Relaxed structures: BaZrF6

Films of BaZrF6 with (110) faces were cut to different thicknesses. Each has the bulk's composition, and bare surfaces. The in-plane lattice was held at the bulk's, and all atoms relaxed.

BaZrF6 (Cmme), relaxed in r2SCAN+D3(BJ)-ATM:
{"group": "Cmme", "cell": {"a": 7.602, "b": 11.55, "c": 5.413}, "sites": [["Ba", "4g", 0, 0.25, 0.5652], ["F", "8m", 0, 0.0639, 0.8368], ["F", "16o", 0.1921, 0.1273, 0.2476], ["Zr", "4a", 0.25, 0, 0]]}

The (110) surface of BaZrF6 (Cmme), 6.3 Å film, relaxed in HSE06:
16
Lattice="5.5524 0 0 0 6.8632 0 0 0 18.4755" pbc="T T F"
F 1.361 4.746 6.517
F 0.932 0.486 6.596
F 4.338 4.508 7.027
Ba 2.567 2.518 7.409
F 4.196 0.326 7.69
Zr 0.157 5.828 7.706
F 0.873 3.993 8.873
F 1.453 6.707 9.021
F 4.099 2.761 9.454
F 4.68 5.475 9.603
F 1.356 2.279 10.786
Zr 5.396 3.641 10.769
Ba 2.986 0.087 11.067
F 1.214 4.961 11.449
F 4.62 2.119 11.879
F 4.192 4.723 11.959

The (110) surface of BaZrF6 (Cmme), 6.3 Å film, relaxed in PBEsol:
16
Lattice="5.4918 0 0 0 6.8302 0 0 0 18.4755" pbc="T T F"
F 1.342 4.702 6.51
F 0.924 0.479 6.596
F 4.263 4.463 7.053
Ba 2.516 2.49 7.442
F 4.124 0.319 7.705
Zr 0.152 5.789 7.708
F 0.884 3.989 8.872
F 1.426 6.702 9.03
F 4.066 2.721 9.445
F 4.607 5.434 9.604
F 1.368 2.274 10.771
Zr 5.34 3.634 10.767
Ba 2.976 0.103 11.033
F 1.228 4.96 11.422
F 4.568 2.113 11.88
F 4.149 4.721 11.965

The (110) surface of BaZrF6 (Cmme), 6.3 Å film, relaxed in r2SCAN:
16
Lattice="5.4651 0 0 0 6.9042 0 0 0 18.4755" pbc="T T F"
F 1.304 4.763 6.488
F 0.835 0.468 6.568
F 4.204 4.499 7.071
Ba 2.458 2.483 7.468
Zr 0.12 5.839 7.703
F 4.038 0.285 7.779
F 0.912 4.091 8.868
F 1.349 6.823 9.028
F 4.117 2.702 9.447
F 4.553 5.434 9.607
F 1.427 2.336 10.696
Zr 5.345 3.686 10.772
Ba 3.008 0.138 11.007
F 1.262 5.026 11.405
F 4.631 2.153 11.907
F 4.161 4.762 11.987

The (110) surface of BaZrF6 (Cmme), 6.3 Å film, relaxed in r2SCAN+D3(BJ)-ATM:
16
Lattice="5.4122 0 0 0 6.9142 0 0 0 18.4755" pbc="T T F"
F 1.288 4.771 6.482
F 0.807 0.465 6.566
F 4.15 4.49 7.077
Ba 2.418 2.475 7.481
Zr 0.109 5.841 7.704
F 3.963 0.264 7.794
F 0.933 4.129 8.874
F 1.294 6.862 9.042
F 4.118 2.677 9.434
F 4.479 5.41 9.602
F 1.449 2.36 10.681
Zr 5.303 3.698 10.772
Ba 2.995 0.15 10.994
F 1.262 5.049 11.398
F 4.605 2.16 11.909
F 4.124 4.767 11.993

The (110) surface of BaZrF6 (Cmme), 9.5 Å film, relaxed in HSE06:
24
Lattice="5.5524 0 0 0 6.8632 0 0 0 21.6349" pbc="T T F"
F 1.192 4.694 6.444
F 0.704 0.45 6.491
F 4.175 4.524 7.146
Ba 2.48 2.49 7.519
Zr 0.088 5.812 7.691
F 4.121 0.332 7.926
F 0.919 4.099 8.829
F 1.425 6.785 8.861
F 4.206 2.774 9.6
F 4.773 5.421 9.712
F 1.411 2.257 10.364
Ba 3.101 0.238 10.817
Zr 0.033 3.67 10.817
F 1.411 5.082 11.271
F 4.773 1.918 11.923
F 4.206 4.566 12.035
F 1.425 0.554 12.774
F 0.919 3.24 12.806
F 4.121 0.144 13.709
Zr 0.088 1.527 13.944
Ba 2.48 4.849 14.116
F 4.175 2.815 14.489
F 0.704 0.027 15.144
F 1.192 2.646 15.191

The (110) surface of BaZrF6 (Cmme), 9.5 Å film, relaxed in PBEsol:
24
Lattice="5.4918 0 0 0 6.8302 0 0 0 21.6349" pbc="T T F"
F 0.71 0.446 6.512
F 1.174 4.644 6.461
F 4.107 4.48 7.191
Ba 2.429 2.447 7.568
Zr 0.086 5.774 7.707
F 4.055 0.327 7.948
F 0.945 4.098 8.855
F 1.401 6.77 8.892
F 4.167 2.743 9.588
F 4.71 5.384 9.725
F 1.421 2.238 10.346
Ba 3.082 0.237 10.817
Zr 0.039 3.652 10.817
F 1.421 5.066 11.289
F 4.71 1.92 11.91
F 4.167 4.561 12.047
F 1.401 0.534 12.743
F 0.945 3.206 12.78
F 4.055 0.147 13.686
Zr 0.086 1.531 13.928
Ba 2.429 4.857 14.067
F 4.107 2.824 14.444
F 0.71 0.028 15.123
F 1.174 2.661 15.174

The (110) surface of BaZrF6 (Cmme), 9.5 Å film, relaxed in r2SCAN:
24
Lattice="5.4651 0 0 0 6.9042 0 0 0 21.6349" pbc="T T F"
F 1.157 4.676 6.438
F 0.687 0.408 6.486
F 4.072 4.516 7.192
Ba 2.397 2.435 7.55
Zr 0.082 5.809 7.7
F 4.019 0.292 7.964
F 0.988 4.171 8.857
F 1.351 6.863 8.898
F 4.196 2.755 9.559
F 4.672 5.395 9.717
F 1.438 2.272 10.336
Ba 3.096 0.24 10.817
Zr 0.057 3.692 10.817
F 1.438 5.111 11.298
F 4.672 1.988 11.917
F 4.196 4.628 12.076
F 1.351 0.52 12.737
F 0.988 3.213 12.778
F 4.019 0.187 13.671
Zr 0.082 1.574 13.935
Ba 2.397 4.949 14.085
F 4.072 2.867 14.443
F 0.687 0.071 15.149
F 1.157 2.707 15.197

The (110) surface of BaZrF6 (Cmme), 9.5 Å film, relaxed in r2SCAN+D3(BJ)-ATM:
24
Lattice="5.4122 0 0 0 6.9142 0 0 0 21.6349" pbc="T T F"
F 1.141 4.665 6.437
F 0.688 0.39 6.492
F 4.019 4.507 7.2
Ba 2.362 2.419 7.559
Zr 0.079 5.802 7.703
F 3.957 0.267 7.965
F 1.014 4.199 8.867
F 1.299 6.888 8.925
F 4.191 2.735 9.537
F 4.603 5.37 9.715
F 1.451 2.283 10.332
Ba 3.082 0.24 10.817
Zr 0.066 3.697 10.817
F 1.451 5.111 11.303
F 4.603 2.024 11.92
F 4.191 4.659 12.098
F 1.299 0.506 12.709
F 1.014 3.195 12.768
F 3.957 0.213 13.67
Zr 0.079 1.592 13.932
Ba 2.362 4.975 14.076
F 4.019 2.887 14.435
F 0.688 0.089 15.143
F 1.141 2.729 15.198

The (110) surface of BaZrF6 (Cmme), 12.6 Å film, relaxed in HSE06:
32
Lattice="5.5524 0 0 0 6.8632 0 0 0 24.7944" pbc="T T F"
F 1.217 4.697 6.448
F 0.722 0.451 6.476
F 4.2 4.521 7.115
Ba 2.49 2.505 7.493
Zr 0.095 5.82 7.679
F 4.118 0.333 7.878
F 0.941 4.11 8.842
F 1.41 6.822 8.86
F 4.231 2.768 9.555
F 4.767 5.439 9.668
F 1.44 2.293 10.431
Ba 3.089 0.251 10.806
Zr 0.014 3.675 10.813
F 1.359 5.11 11.307
F 4.754 1.943 11.892
F 4.139 4.575 11.931
F 1.414 0.636 12.863
F 0.798 3.268 12.902
F 4.193 0.1 13.488
Zr 5.538 1.536 13.982
Ba 2.463 4.96 13.988
F 4.112 2.917 14.363
F 0.785 6.635 15.127
F 1.321 2.443 15.239
F 4.142 5.252 15.934
F 4.611 1.1 15.953
F 1.435 4.878 16.916
Zr 5.458 6.253 17.116
Ba 3.062 2.706 17.302
F 1.353 0.689 17.68
F 4.336 0.513 18.346
F 4.83 4.759 18.319

The (110) surface of BaZrF6 (Cmme), 12.6 Å film, relaxed in PBEsol:
32
Lattice="5.4918 0 0 0 6.8302 0 0 0 24.7944" pbc="T T F"
F 0.728 0.441 6.508
F 1.204 4.643 6.479
F 4.135 4.468 7.168
Ba 2.439 2.459 7.56
Zr 0.092 5.777 7.706
F 4.046 0.318 7.908
F 0.971 4.114 8.882
F 1.371 6.817 8.906
F 4.202 2.723 9.557
F 4.695 5.39 9.689
F 1.455 2.283 10.438
Ba 3.066 0.239 10.815
Zr 0.017 3.659 10.828
F 1.341 5.115 11.335
F 4.695 1.927 11.899
F 4.066 4.545 11.943
F 1.425 0.641 12.852
F 0.797 3.258 12.895
F 4.151 0.071 13.459
Zr 5.475 1.527 13.967
Ba 2.426 4.947 13.979
F 4.036 2.902 14.356
F 0.797 6.626 15.105
F 1.29 2.462 15.237
F 4.521 1.071 15.913
F 4.12 5.199 15.888
F 1.446 4.868 16.887
Zr 5.4 6.239 17.088
Ba 3.052 2.727 17.234
F 1.357 0.718 17.626
F 4.288 0.543 18.316
F 4.763 4.744 18.286

The (110) surface of BaZrF6 (Cmme), 12.6 Å film, relaxed in r2SCAN:
32
Lattice="5.4651 0 0 0 6.9042 0 0 0 24.7944" pbc="T T F"
F 0.67 0.398 6.485
F 1.168 4.673 6.457
F 4.083 4.481 7.155
Ba 2.378 2.441 7.548
Zr 0.058 5.802 7.695
F 3.962 0.256 7.919
F 1.263 0.013 8.92
F 1.003 4.196 8.886
F 4.235 2.702 9.517
F 4.614 5.367 9.665
F 1.481 2.333 10.428
Ba 3.062 0.224 10.791
Zr 0.014 3.686 10.825
F 1.289 5.188 11.346
F 4.666 1.953 11.9
F 4.026 4.56 11.944
F 1.439 0.682 12.85
F 0.799 3.289 12.895
F 4.176 0.054 13.448
Zr 5.451 1.556 13.97
Ba 2.403 5.017 14.004
F 3.984 2.909 14.366
F 0.851 6.778 15.129
F 1.23 2.539 15.277
F 4.462 1.046 15.908
F 4.202 5.229 15.874
F 1.503 4.986 16.876
Zr 5.407 6.344 17.099
Ba 3.087 2.801 17.246
F 1.382 0.761 17.64
F 4.297 0.569 18.338
F 4.795 4.844 18.31

The (110) surface of BaZrF6 (Cmme), 12.6 Å film, relaxed in r2SCAN+D3(BJ)-ATM:
32
Lattice="5.4122 0 0 0 6.9142 0 0 0 24.7944" pbc="T T F"
F 0.646 0.407 6.514
F 1.153 4.69 6.482
F 4.034 4.478 7.166
Ba 2.331 2.456 7.583
Zr 0.039 5.817 7.717
F 3.86 0.23 7.932
F 1.044 4.274 8.929
F 1.157 0.075 8.977
F 4.264 2.677 9.486
F 4.519 5.334 9.662
F 1.531 2.393 10.451
Ba 3.029 0.218 10.785
Zr 0.015 3.697 10.836
F 1.213 5.249 11.394
F 4.647 1.934 11.881
F 3.923 4.512 11.924
F 1.489 0.737 12.87
F 0.766 3.315 12.913
F 4.199 0 13.4
Zr 5.397 1.552 13.959
Ba 2.384 5.032 14.01
F 3.881 2.856 14.344
F 0.893 6.829 15.132
F 1.148 2.573 15.308
F 4.255 5.174 15.818
F 4.368 0.976 15.866
F 1.552 5.02 16.863
Zr 5.373 6.347 17.077
Ba 3.082 2.794 17.212
F 1.379 0.771 17.629
F 4.259 0.559 18.312
F 4.766 4.842 18.28

The (110) surface of BaZrF6 (Cmme), 15.8 Å film, relaxed in HSE06:
40
Lattice="5.5524 0 0 0 6.8632 0 0 0 27.9538" pbc="T T F"
F 1.211 4.693 6.433
F 0.72 0.448 6.46
F 4.193 4.525 7.106
Ba 2.486 2.504 7.481
Zr 0.094 5.819 7.666
F 4.124 0.34 7.872
F 0.928 4.102 8.824
F 1.422 6.811 8.839
F 4.209 2.776 9.564
F 4.77 5.445 9.659
F 1.408 2.275 10.405
Ba 3.09 0.26 10.789
Zr 0.011 3.68 10.806
F 1.376 5.106 11.273
F 4.722 1.96 11.91
F 4.156 4.608 11.936
F 1.379 0.625 12.814
F 0.805 3.278 12.859
F 4.157 0.135 13.54
Zr -0.001 1.541 13.977
Ba 2.472 4.972 13.977
F 4.157 2.947 14.413
F 1.379 2.457 15.14
F 0.805 6.667 15.095
F 4.722 1.121 16.043
F 4.156 5.337 16.018
F 1.376 4.838 16.68
Zr 0.011 6.264 17.148
Ba 3.09 2.821 17.165
F 1.408 0.807 17.549
F 4.77 4.5 18.295
F 4.209 0.306 18.39
F 1.422 3.134 19.115
F 0.928 5.842 19.13
F 4.124 2.741 20.082
Zr 0.094 4.126 20.288
Ba 2.486 0.577 20.473
F 4.193 5.42 20.848
F 0.72 2.634 21.494
F 1.211 5.252 21.52

The (110) surface of BaZrF6 (Cmme), 15.8 Å film, relaxed in PBEsol:
40
Lattice="5.4918 0 0 0 6.8302 0 0 0 27.9538" pbc="T T F"
F 0.723 0.436 6.504
F 1.193 4.635 6.47
F 4.122 4.469 7.17
Ba 2.433 2.451 7.555
Zr 0.088 5.771 7.702
F 4.052 0.322 7.914
F 0.95 4.093 8.869
F 1.388 6.791 8.893
F 4.171 2.728 9.578
F 4.699 5.392 9.691
F 1.417 2.251 10.415
Ba 3.069 0.245 10.812
Zr 0.015 3.658 10.827
F 1.374 5.092 11.304
F 4.658 1.951 11.93
F 4.105 4.587 11.966
F 1.378 0.608 12.811
F 0.822 3.25 12.858
F 4.108 0.117 13.537
Zr 0.003 1.533 13.977
Ba 2.438 4.948 13.977
F 4.108 2.95 14.417
F 1.378 2.459 15.143
F 0.822 6.647 15.095
F 4.658 1.116 16.023
F 4.105 5.31 15.988
F 1.374 4.805 16.65
Ba 3.069 2.822 17.142
Zr 0.015 6.239 17.127
F 1.417 0.815 17.539
F 4.699 4.505 18.263
F 4.171 0.338 18.376
F 1.388 3.106 19.061
F 0.95 5.804 19.085
F 4.052 2.744 20.039
Zr 0.088 4.126 20.251
Ba 2.433 0.616 20.399
F 4.122 5.428 20.784
F 0.723 2.631 21.45
F 1.193 5.262 21.484

The (110) surface of BaZrF6 (Cmme), 15.8 Å film, relaxed in r2SCAN:
40
Lattice="5.4651 0 0 0 6.9042 0 0 0 27.9538" pbc="T T F"
F 1.174 4.64 6.432
F 0.688 0.368 6.464
F 4.085 4.464 7.147
Ba 2.391 2.407 7.523
Zr 0.075 5.772 7.677
F 4 0.249 7.914
F 0.987 4.136 8.854
F 1.319 6.854 8.887
F 4.199 2.695 9.537
F 4.643 5.357 9.658
F 1.437 2.259 10.386
Ba 3.085 0.216 10.784
Zr 0.028 3.664 10.811
F 1.364 5.127 11.29
F 4.624 1.976 11.931
F 4.112 4.612 11.97
F 1.37 0.599 12.796
F 0.861 3.241 12.832
F 4.109 0.114 13.535
Zr 0.016 1.55 13.977
Ba 2.413 5.002 13.977
F 4.109 2.986 14.419
F 0.861 6.763 15.122
F 1.37 2.501 15.158
F 4.624 1.124 16.023
F 4.112 5.392 15.984
F 1.364 4.877 16.664
Zr 0.028 6.34 17.143
Ba 3.085 2.884 17.169
F 1.437 0.841 17.568
F 4.643 4.647 18.296
F 4.199 0.405 18.416
F 1.319 3.151 19.067
F 0.987 5.868 19.1
F 4 2.851 20.04
Zr 0.075 4.232 20.277
Ba 2.391 0.693 20.431
F 4.085 5.54 20.807
F 0.688 2.732 21.489
F 1.174 5.364 21.522

The (110) surface of BaZrF6 (Cmme), 15.8 Å film, relaxed in r2SCAN+D3(BJ)-ATM:
40
Lattice="5.4122 0 0 0 6.9142 0 0 0 27.9538" pbc="T T F"
F 1.162 4.617 6.437
F 0.685 0.338 6.477
F 4.036 4.432 7.154
Ba 2.353 2.376 7.539
Zr 0.07 5.749 7.685
F 3.932 0.204 7.918
F 1.011 4.149 8.869
F 1.259 6.863 8.921
F 4.192 2.652 9.523
F 4.565 5.308 9.654
F 1.452 2.259 10.388
Ba 3.071 0.197 10.785
Zr 0.033 3.652 10.815
F 1.352 5.128 11.298
F 4.563 1.984 11.938
F 4.085 4.614 11.986
F 1.352 0.586 12.786
F 0.88 3.22 12.825
F 4.069 0.11 13.535
Zr 0.019 1.552 13.977
Ba 2.379 5.009 13.977
F 4.069 2.995 14.419
F 0.88 6.799 15.129
F 1.352 2.518 15.168
F 4.563 1.12 16.016
F 4.085 5.405 15.968
F 1.352 4.891 16.656
Zr 0.033 6.367 17.139
Ba 3.071 2.908 17.169
F 1.452 0.846 17.566
F 4.565 4.711 18.3
F 4.192 0.452 18.431
F 1.259 3.155 19.033
F 1.011 5.87 19.085
F 3.932 2.901 20.035
Zr 0.07 4.27 20.268
Ba 2.353 0.729 20.415
F 4.036 5.586 20.799
F 0.685 2.767 21.477
F 1.162 5.402 21.517
